Relaxed structures: YRu4Sn6

Films of YRu4Sn6 with (001) faces were cut to different thicknesses. Each has the bulk's composition, and bare surfaces. The in-plane lattice was held at the bulk's, and all atoms relaxed.

The (001) surface of YRu4Sn6 (I-42m), 4.9 Å film, relaxed in r2SCAN:
11
Lattice="6.8665 0 0 0 6.8665 0 0 0 17.0437" pbc="T T F"
Sn 5.464 1.403 6.63
Sn 1.403 5.464 6.63
Ru 1.093 1.093 7.723
Ru 5.773 5.773 7.723
Sn 3.433 0 8.522
Sn 0 3.433 8.522
Y 3.433 3.433 8.522
Ru 5.773 1.093 9.321
Ru 1.093 5.773 9.321
Sn 1.403 1.403 10.413
Sn 5.464 5.464 10.413

The (001) surface of YRu4Sn6 (I-42m), 4.9 Å film, relaxed in PBEsol:
11
Lattice="6.8204 0 0 0 6.8204 0 0 0 17.0437" pbc="T T F"
Sn 5.402 1.418 6.635
Sn 1.418 5.402 6.635
Ru 1.076 1.076 7.723
Ru 5.745 5.745 7.723
Sn 3.41 0 8.522
Sn 0 3.41 8.522
Y 3.41 3.41 8.522
Ru 5.745 1.076 9.321
Ru 1.076 5.745 9.321
Sn 1.418 1.418 10.409
Sn 5.402 5.402 10.409

The (001) surface of YRu4Sn6 (I-42m), 9.8 Å film, relaxed in r2SCAN:
22
Lattice="6.8665 0 0 0 6.8665 0 0 0 21.9274" pbc="T T F"
Sn 5.748 1.118 6.509
Sn 1.118 5.748 6.509
Ru 1.29 1.29 7.812
Ru 5.577 5.577 7.812
Sn 3.433 0 8.466
Sn 0 3.433 8.466
Y 3.433 3.433 8.655
Ru 5.741 1.126 9.281
Ru 1.126 5.741 9.281
Sn 1.262 1.262 10.514
Sn 5.604 5.604 10.514
Sn 4.696 2.171 11.413
Sn 2.171 4.696 11.413
Ru 2.308 2.308 12.646
Ru 4.559 4.559 12.646
Y 0 0 13.272
Sn 3.433 0 13.461
Sn 0 3.433 13.461
Ru 4.723 2.144 14.115
Ru 2.144 4.723 14.115
Sn 2.315 2.315 15.418
Sn 4.551 4.551 15.418

The (001) surface of YRu4Sn6 (I-42m), 9.8 Å film, relaxed in PBEsol:
22
Lattice="6.8204 0 0 0 6.8204 0 0 0 21.9274" pbc="T T F"
Sn 5.705 1.115 6.527
Sn 1.115 5.705 6.527
Ru 1.286 1.286 7.82
Ru 5.534 5.534 7.82
Sn 3.41 0 8.488
Sn 0 3.41 8.488
Y 3.41 3.41 8.669
Ru 5.716 1.104 9.284
Ru 1.104 5.716 9.284
Sn 1.268 1.268 10.522
Sn 5.553 5.553 10.522
Sn 4.678 2.142 11.405
Sn 2.142 4.678 11.405
Ru 2.306 2.306 12.643
Ru 4.514 4.514 12.643
Y 0 0 13.258
Sn 3.41 0 13.439
Sn 0 3.41 13.439
Ru 4.696 2.124 14.107
Ru 2.124 4.696 14.107
Sn 2.295 2.295 15.4
Sn 4.526 4.526 15.4

The (001) surface of YRu4Sn6 (I-42m), 14.7 Å film, relaxed in r2SCAN:
33
Lattice="6.8665 0 0 0 6.8665 0 0 0 26.811" pbc="T T F"
Sn 5.746 1.121 6.499
Sn 1.121 5.746 6.499
Ru 1.278 1.278 7.803
Ru 5.588 5.588 7.803
Sn 3.433 0 8.487
Sn 0 3.433 8.487
Y 3.433 3.433 8.672
Ru 5.711 1.155 9.261
Ru 1.155 5.711 9.261
Sn 1.214 1.214 10.527
Sn 5.653 5.653 10.527
Sn 4.667 2.199 11.418
Sn 2.199 4.667 11.418
Ru 2.249 2.249 12.637
Ru 4.617 4.617 12.637
Y 0 0 13.406
Sn 3.433 0 13.406
Sn 0 3.433 13.406
Ru 4.617 2.249 14.174
Ru 2.249 4.617 14.174
Sn 2.199 2.199 15.393
Sn 4.667 4.667 15.393
Sn 5.653 1.214 16.284
Sn 1.214 5.653 16.284
Ru 1.155 1.155 17.55
Ru 5.711 5.711 17.55
Y 3.433 3.433 18.139
Sn 3.433 0 18.324
Sn 0 3.433 18.324
Ru 5.588 1.278 19.008
Ru 1.278 5.588 19.008
Sn 1.121 1.121 20.312
Sn 5.746 5.746 20.312

The (001) surface of YRu4Sn6 (I-42m), 14.7 Å film, relaxed in PBEsol:
33
Lattice="6.8204 0 0 0 6.8204 0 0 0 26.811" pbc="T T F"
Sn 5.703 1.118 6.525
Sn 1.118 5.703 6.525
Ru 1.276 1.276 7.818
Ru 5.545 5.545 7.818
Sn 3.41 0 8.517
Sn 0 3.41 8.517
Y 3.41 3.41 8.692
Ru 5.687 1.134 9.271
Ru 1.134 5.687 9.271
Sn 1.215 1.215 10.545
Sn 5.605 5.605 10.545
Sn 4.649 2.172 11.416
Sn 2.172 4.649 11.416
Ru 2.245 2.245 12.643
Ru 4.575 4.575 12.643
Y 0 0 13.406
Sn 3.41 0 13.406
Sn 0 3.41 13.406
Ru 4.575 2.245 14.168
Ru 2.245 4.575 14.168
Sn 2.172 2.172 15.395
Sn 4.649 4.649 15.395
Sn 5.605 1.215 16.266
Sn 1.215 5.605 16.266
Ru 1.134 1.134 17.54
Ru 5.687 5.687 17.54
Y 3.41 3.41 18.119
Sn 3.41 0 18.294
Sn 0 3.41 18.294
Ru 5.545 1.276 18.993
Ru 1.276 5.545 18.993
Sn 1.118 1.118 20.286
Sn 5.703 5.703 20.286
